Relaxed structures: Na3Cl2Br

One point defect at a time was put into Na3Cl2Br: Na vacancy (next to 4 Br and 2 Cl); Cl vacancy. The perfect cell has 30 atoms. Its lattice was held, and the atoms relaxed.

A neutral Na vacancy (next to 4 Br and 2 Cl) in Na3Cl2Br (I4/mmm), 30-atom cell, spin-polarized, relaxed in r2SCAN (VASP):
{"group": "I4/m", "cell": {"a": 9.038, "c": 17.083}, "sites": [["Br", "2b", 0, 0, 0.5], ["Br", "8h", 0.0967, 0.7064, 0], ["Cl", "4e", 0, 0, 0.1743], ["Cl", "16i", 0.0976, 0.6987, 0.3341], ["Na", "4e", 0, 0, 0.33], ["Na", "8h", 0.1008, 0.6988, 0.5], ["Na", "16i", 0.0988, 0.7066, 0.1716]]}

A neutral Na vacancy (next to 4 Br and 2 Cl) in Na3Cl2Br (I4/mmm), 30-atom cell, spin-polarized, relaxed in PBEsol (VASP):
{"group": "I4/m", "cell": {"a": 9.041, "c": 17.096}, "sites": [["Br", "2b", 0, 0, 0.5], ["Br", "8h", 0.0977, 0.7075, 0], ["Cl", "4e", 0, 0, 0.1744], ["Cl", "16i", 0.0976, 0.6986, 0.3343], ["Na", "4e", 0, 0, 0.3301], ["Na", "8h", 0.1002, 0.6972, 0.5], ["Na", "16i", 0.098, 0.7064, 0.1715]]}

A neutral Cl vacancy in Na3Cl2Br (I4/mmm), 30-atom cell, spin-polarized, relaxed in r2SCAN (VASP):
{"group": "I4", "cell": {"a": 9.038, "c": 17.083}, "sites": [["Br", "2a", 0, 0, 0.3004], ["Br", "8c", 0.0999, 0.7003, 0.7997], ["Cl", "2a", 0, 0, 0.9677], ["Cl", "8c", 0.0991, 0.7005, 0.1324], ["Cl", "8c", 0.1004, 0.6988, 0.4672], ["Na", "2a", 0, 0, 0.1292], ["Na", "2a", 0, 0, 0.4722], ["Na", "2a", 0, 0, 0.8015], ["Na", "8c", 0.1, 0.7001, 0.3], ["Na", "8c", 0.1003, 0.6989, 0.6288], ["Na", "8c", 0.1005, 0.7001, 0.971]]}

A neutral Cl vacancy in Na3Cl2Br (I4/mmm), 30-atom cell, spin-polarized, relaxed in PBEsol (VASP):
{"group": "I4", "cell": {"a": 9.041, "c": 17.096}, "sites": [["Br", "2a", 0, 0, 0.3008], ["Br", "8c", 0.0999, 0.7004, 0.7995], ["Cl", "2a", 0, 0, 0.9679], ["Cl", "8c", 0.1, 0.7004, 0.1326], ["Cl", "8c", 0.1005, 0.6988, 0.467], ["Na", "2a", 0, 0, 0.1295], ["Na", "2a", 0, 0, 0.473], ["Na", "2a", 0, 0, 0.8028], ["Na", "8c", 0.0999, 0.7001, 0.2999], ["Na", "8c", 0.101, 0.6999, 0.9708], ["Na", "8c", 0.101, 0.6972, 0.6286]]}
